Relaxed structures: Li3N

In Li3N, one N atom in 8 was replaced by C, O or S. All runs used one cell of 32 atoms, in which the atoms and the lattice relaxed.

Li3N (P6/mmm), relaxed in r2SCAN:
{"group": "P6/mmm", "cell": {"a": 3.61, "c": 3.856}, "sites": [["Li", "1b", 0, 0, 0.5], ["Li", "2c", "1/3", "2/3", 0], ["N", "1a", 0, 0, 0]]}

C substituting for N in Li3N (P6/mmm), 1 in 8, spin-polarized, relaxed in r2SCAN:
{"group": "P6/mmm", "cell": {"a": 7.305, "c": 7.736}, "sites": [["C", "1a", 0, 0, 0], ["Li", "2c", "1/3", "2/3", 0], ["Li", "2d", "1/3", "2/3", 0.5], ["Li", "2e", 0, 0, 0.2544], ["Li", "6i", 0, 0.5, 0.2502], ["Li", "6l", 0.1709, 0.3418, 0], ["Li", "6m", 0.1667, 0.3334, 0.5], ["N", "1b", 0, 0, 0.5], ["N", "3f", 0, 0.5, 0], ["N", "3g", 0, 0.5, 0.5]]}

C substituting for N in Li3N (P6/mmm), 1 in 8, spin-polarized, relaxed in PBEsol:
{"group": "P6/mmm", "cell": {"a": 7.267, "c": 7.773}, "sites": [["C", "1a", 0, 0, 0], ["Li", "2c", "1/3", "2/3", 0], ["Li", "2d", "1/3", "2/3", 0.5], ["Li", "2e", 0, 0, 0.2594], ["Li", "6i", 0, 0.5, 0.2509], ["Li", "6l", 0.1704, 0.3408, 0], ["Li", "6m", 0.1666, 0.3332, 0.5], ["N", "1b", 0, 0, 0.5], ["N", "3f", 0, 0.5, 0], ["N", "3g", 0, 0.5, 0.5]]}

O substituting for N in Li3N (P6/mmm), 1 in 8, spin-polarized, relaxed in r2SCAN (doubtful):
{"group": "P-3m1", "cell": {"a": 7.186, "c": 7.728}, "sites": [["Li", "2c", 0, 0, 0.2501], ["Li", "2d", "1/3", "2/3", 0.0366], ["Li", "2d", "1/3", "2/3", 0.5137], ["Li", "6i", 0.0018, 0.5009, 0.7477], ["Li", "6i", 0.1669, 0.3338, 0.485], ["Li", "6i", 0.1704, 0.3408, 0.9704], ["N", "1b", 0, 0, 0.5], ["N", "3e", 0, 0.5, 0], ["N", "3f", 0, 0.5, 0.5], ["O", "1a", 0, 0, 0]]}

O substituting for N in Li3N (P6/mmm), 1 in 8, spin-polarized, relaxed in PBEsol:
{"group": "P-3m1", "cell": {"a": 7.17, "c": 7.699}, "sites": [["Li", "2c", 0, 0, 0.2497], ["Li", "2d", "1/3", "2/3", 0.042], ["Li", "2d", "1/3", "2/3", 0.5189], ["Li", "6i", 0.0019, 0.501, 0.7479], ["Li", "6i", 0.1669, 0.3338, 0.4793], ["Li", "6i", 0.1705, 0.3411, 0.9667], ["N", "1b", 0, 0, 0.5], ["N", "3e", 0, 0.5, 0], ["N", "3f", 0, 0.5, 0.5], ["O", "1a", 0, 0, 0]]}

S substituting for N in Li3N (P6/mmm), 1 in 8, spin-polarized, relaxed in r2SCAN (doubtful):
{"group": "P-3m1", "cell": {"a": 7.339, "c": 7.971}, "sites": [["Li", "2c", 0, 0, 0.2259], ["Li", "2d", "1/3", "2/3", 0.4388], ["Li", "2d", "1/3", "2/3", 0.9936], ["Li", "6i", 0.0044, 0.5022, 0.7534], ["Li", "6i", 0.1675, 0.335, 0.0128], ["Li", "6i", 0.1821, 0.3641, 0.5339], ["N", "1a", 0, 0, 0], ["N", "3e", 0, 0.5, 0], ["N", "3f", 0, 0.5, 0.5], ["S", "1b", 0, 0, 0.5]]}

S substituting for N in Li3N (P6/mmm), 1 in 8, spin-polarized, relaxed in PBEsol:
{"group": "P-3m1", "cell": {"a": 7.318, "c": 7.937}, "sites": [["Li", "2c", 0, 0, 0.2265], ["Li", "2d", "1/3", "2/3", 0.4344], ["Li", "2d", "1/3", "2/3", 0.9888], ["Li", "6i", 0.0057, 0.5029, 0.7533], ["Li", "6i", 0.1674, 0.3348, 0.0175], ["Li", "6i", 0.1822, 0.3643, 0.5365], ["N", "1a", 0, 0, 0], ["N", "3e", 0, 0.5, 0], ["N", "3f", 0, 0.5, 0.5], ["S", "1b", 0, 0, 0.5]]}
